Relaxed structures: Mg2SiO4

In Mg2SiO4, one Si atom in 4 was replaced by Al, In or Sb. All runs used one cell of 28 atoms, in which the atoms and the lattice relaxed.

Al substituting for Si in Mg2SiO4 (Fd-3m), 1 in 4, spin-polarized, relaxed in PBEsol (VASP):
{"group": "P-4m2", "cell": {"a": 5.74, "c": 8.155}, "sites": [["Al", "1b", 0.5, 0.5, 0], ["Mg", "4j", 0, 0.2514, 0.8722], ["Mg", "4k", 0.2476, 0.5, 0.6243], ["O", "4j", 0, 0.2373, 0.6176], ["O", "4j", 0, 0.2624, 0.1305], ["O", "4k", 0.2379, 0.5, 0.3697], ["O", "4k", 0.2477, 0.5, 0.8704], ["Si", "1d", 0, 0, 0.5], ["Si", "2g", 0, 0.5, 0.2506]]}

In substituting for Si in Mg2SiO4 (Fd-3m), 1 in 4, spin-polarized, relaxed in PBEsol (VASP):
{"group": "P-4m2", "cell": {"a": 5.815, "c": 8.288}, "sites": [["In", "1b", 0.5, 0.5, 0], ["Mg", "4j", 0, 0.2432, 0.8647], ["Mg", "4k", 0.2415, 0.5, 0.6171], ["O", "4j", 0, 0.2357, 0.6132], ["O", "4j", 0, 0.265, 0.1297], ["O", "4k", 0.2221, 0.5, 0.8533], ["O", "4k", 0.2377, 0.5, 0.3661], ["Si", "1d", 0, 0, 0.5], ["Si", "2g", 0, 0.5, 0.2487]]}

Sb substituting for Si in Mg2SiO4 (Fd-3m), 1 in 4, spin-polarized, relaxed in PBEsol (VASP):
{"group": "P-4m2", "cell": {"a": 5.824, "c": 8.257}, "sites": [["Mg", "4j", 0, 0.2429, 0.8655], ["Mg", "4k", 0.2425, 0.5, 0.6169], ["O", "4j", 0, 0.2356, 0.6144], ["O", "4j", 0, 0.2652, 0.1299], ["O", "4k", 0.2245, 0.5, 0.857], ["O", "4k", 0.238, 0.5, 0.3669], ["Sb", "1b", 0.5, 0.5, 0], ["Si", "1d", 0, 0, 0.5], ["Si", "2g", 0, 0.5, 0.2504]]}
